Computed properties of Mg6GaAl (P4/mmm)

The starting structure is a calculated one from the Alexandria database (agm005765603).

Structure relaxed by r2SCAN in the program VASP. Relaxed separately: PBEsol (VASP) and the machine-learned potential SevenNet-l3i5.

Computing times, on virtual CPUs of a shared Intel Xeon server
Method | k-points | One run
r2SCAN (VASP) | 9×9×5 | 3.1 min on 1 CPU
PBEsol (VASP) | 9×9×5 | 57 s on 1 CPU
OFR2 (VASP) | 9×9×5 | 2.1 min on 1 CPU
LAK (VASP) | 9×9×5 | 4.3 min on 1 CPU
HSEsol (VASP) | 8×8×4 | 2.9 min on 16 CPUs
HSE06 (VASP) | 8×8×4 | 4 min on 16 CPUs
SevenNet-l3i5 | n/a | under 1 s on 1 CPU
One run is the wall time to compute the 8-atom cell from scratch, at fixed geometry with those k-points, plus any analysis of its bands, orbitals and charges, which differs between methods. HSEsol (VASP) takes its exact exchange from every second k-point along each axis. HSE06 (VASP) takes its exact exchange from every second k-point along each axis.

The density of states is a broadened average over interpolated bands, and can be 20% or more from the value at the Fermi level itself.

Formation energy (eV/atom): r2SCAN gives −0.034, PBEsol gives −0.039, SevenNet-l3i5 gives −0.034
Volume per atom (Å³): r2SCAN gives 20.26, PBEsol gives 20.34, SevenNet-l3i5 gives 20.83
Bulk modulus (GPa): r2SCAN gives 49, PBEsol gives 46, SevenNet-l3i5 gives 42
Density of states at E_F (states/eV per atom): r2SCAN gives 0.37, PBEsol gives 0.39
Shear modulus (GPa): r2SCAN gives 27, SevenNet-l3i5 gives 9
Debye temperature from elasticity (K): r2SCAN gives 398, SevenNet-l3i5 gives 234
Highest phonon at Γ (cm⁻¹): PBEsol gives 271, SevenNet-l3i5 gives 222

It has no band gap in r2SCAN. It has none in HSEsol or HSE06 either.

At 0 K, PBEsol finds no imaginary vibration at the zone centre.

The crystal is tetragonal (P4/mmm). Its primitive cell in JSON:
{"lattice_angstrom": [[4.3282, 0.0, 0.0], [0.0, 4.3282, 0.0], [0.0, 0.0, 8.6524]], "species": ["Mg", "Mg", "Mg", "Mg", "Mg", "Mg", "Al", "Ga"], "fractional": [[0.0, 0.0, 0.0], [0.0, 0.0, 0.5], [0.0, 0.5, 0.2485], [0.0, 0.5, 0.7515], [0.5, 0.0, 0.2485], [0.5, 0.0, 0.7515], [0.5, 0.5, 0.5], [0.5, 0.5, 0.0]]}